Relaxed structures: HfZrTi2Si8

In HfZrTi2Si8, every Hf atom was replaced by V, Nb, Ta or W. Each began in the structure of HfZrTi2Si8, and the atoms and the lattice relaxed within its symmetry.

NbZrTi2Si8 (Amm2), relaxed in r2SCAN:
{"group": "Amm2", "cell": {"a": 7.2, "b": 3.567, "c": 13.992}, "sites": [["Nb", "2b", 0.5, 0, 0.1097], ["Si", "2a", 0, 0, 0.4396], ["Si", "2a", 0, 0, 0.757], ["Si", "2b", 0.5, 0, 0.4323], ["Si", "2b", 0.5, 0, 0.7547], ["Si", "4c", 0.2515, 0, 0.2552], ["Si", "4c", 0.258, 0, 0.5493], ["Ti", "4c", 0.2514, 0, 0.8964], ["Zr", "2a", 0, 0, 0.1049]]}

TaZrTi2Si8 (Amm2), relaxed in PBEsol:
{"group": "Amm2", "cell": {"a": 7.18, "b": 3.556, "c": 13.779}, "sites": [["Si", "2a", 0, 0, 0.243], ["Si", "2a", 0, 0, 0.5628], ["Si", "2b", 0.5, 0, 0.2454], ["Si", "2b", 0.5, 0, 0.5687], ["Si", "4c", 0.2515, 0, 0.7452], ["Si", "4c", 0.2571, 0, 0.4486], ["Ta", "2b", 0.5, 0, 0.8916], ["Ti", "4c", 0.252, 0, 0.1027], ["Zr", "2a", 0, 0, 0.8956]]}

WZrTi2Si8 (Amm2), relaxed in PBEsol:
{"group": "Amm2", "cell": {"a": 7.114, "b": 3.542, "c": 13.786}, "sites": [["Si", "2a", 0, 0, 0.4402], ["Si", "2a", 0, 0, 0.7565], ["Si", "2b", 0.5, 0, 0.4239], ["Si", "2b", 0.5, 0, 0.7541], ["Si", "4c", 0.2509, 0, 0.2549], ["Si", "4c", 0.2661, 0, 0.5525], ["Ti", "4c", 0.2531, 0, 0.8965], ["W", "2b", 0.5, 0, 0.1145], ["Zr", "2a", 0, 0, 0.1031]]}

WZrTi2Si8 (Amm2), held on the lattice of HfZrTi2Si8, relaxed in r2SCAN:
{"group": "Amm2", "cell": {"a": 7.217, "b": 3.598, "c": 14.169}, "sites": [["Si", "2a", 0, 0, 0.2438], ["Si", "2a", 0, 0, 0.556], ["Si", "2b", 0.5, 0, 0.2469], ["Si", "2b", 0.5, 0, 0.5744], ["Si", "4c", 0.2519, 0, 0.7454], ["Si", "4c", 0.2687, 0, 0.4489], ["Ti", "4c", 0.2528, 0, 0.1057], ["W", "2b", 0.5, 0, 0.8831], ["Zr", "2a", 0, 0, 0.8959]]}

WZrTi2Si8 (Amm2), held on the lattice of HfZrTi2Si8, relaxed in PBEsol:
{"group": "Amm2", "cell": {"a": 7.204, "b": 3.589, "c": 13.934}, "sites": [["Si", "2a", 0, 0, 0.2436], ["Si", "2a", 0, 0, 0.5588], ["Si", "2b", 0.5, 0, 0.2466], ["Si", "2b", 0.5, 0, 0.5754], ["Si", "4c", 0.2514, 0, 0.7454], ["Si", "4c", 0.2669, 0, 0.4473], ["Ti", "4c", 0.2532, 0, 0.1042], ["W", "2b", 0.5, 0, 0.8849], ["Zr", "2a", 0, 0, 0.8967]]}
